Relaxed structures: In2GaP3

Films of In2GaP3 with (100) faces were cut to different thicknesses. Each has the bulk's composition, and bare surfaces. Indices refer to the conventional cell of the ordered crystal (Imm2). On the cubic axes of the simpler crystal in which Ga and In aren't told apart, (100) is of the type {110}. The in-plane lattice was held at the bulk's, and all atoms relaxed.

The (100) surface of In2GaP3 (Imm2), 4.0 Å film, relaxed in LDA (VASP):
12
Lattice="12.055 0 0 0 5.6997 0 0 0 15.0065" pbc="T T F"
P 1.882 2.561 6.293
P 10.173 2.561 6.293
P 6.028 2.781 6.258
Ga 0 1.624 7.238
In 4.022 1.649 7.202
In 8.033 1.649 7.202
In 2.006 4.499 7.804
Ga 6.028 4.474 7.769
In 10.049 4.499 7.804
P 4.145 5.41 8.714
P 7.91 5.41 8.714
P 0 5.631 8.749

The (100) surface of In2GaP3 (Imm2), 6.0 Å film, relaxed in LDA (VASP):
18
Lattice="12.055 0 0 0 5.6997 0 0 0 17.0131" pbc="T T F"
P 1.874 2.796 6.248
P 10.181 2.796 6.248
P 6.028 3.01 6.354
In 4 1.624 6.822
In 8.055 1.624 6.822
Ga 0 1.64 6.901
In 1.984 4.035 8.507
Ga 6.028 4.027 8.507
In 10.071 4.035 8.507
P 4.11 5.429 8.507
P 7.945 5.429 8.507
P 0 5.639 8.507
Ga 0 1.64 10.112
In 4 1.624 10.191
In 8.055 1.624 10.191
P 6.028 3.01 10.659
P 1.874 2.796 10.765
P 10.181 2.796 10.765

The (100) surface of In2GaP3 (Imm2), 8.0 Å film, relaxed in LDA (VASP):
24
Lattice="12.055 0 0 0 5.6997 0 0 0 19.0196" pbc="T T F"
P 1.863 2.782 6.239
P 10.192 2.782 6.239
P 6.028 3.021 6.333
In 4.002 1.693 6.933
In 8.053 1.693 6.933
Ga 0 1.679 7.021
In 1.98 4.134 8.38
Ga 6.028 4.142 8.388
In 10.075 4.134 8.38
P 4.11 5.492 8.538
P 7.945 5.492 8.538
P 0 0.004 8.613
P 6.028 2.854 10.407
P 1.918 2.642 10.482
P 10.137 2.642 10.482
Ga 0 1.292 10.632
In 4.048 1.284 10.64
In 8.007 1.284 10.64
Ga 6.028 4.529 11.999
In 2.026 4.543 12.086
In 10.029 4.543 12.086
P 0 0.171 12.686
P 4.164 5.632 12.78
P 7.891 5.632 12.78
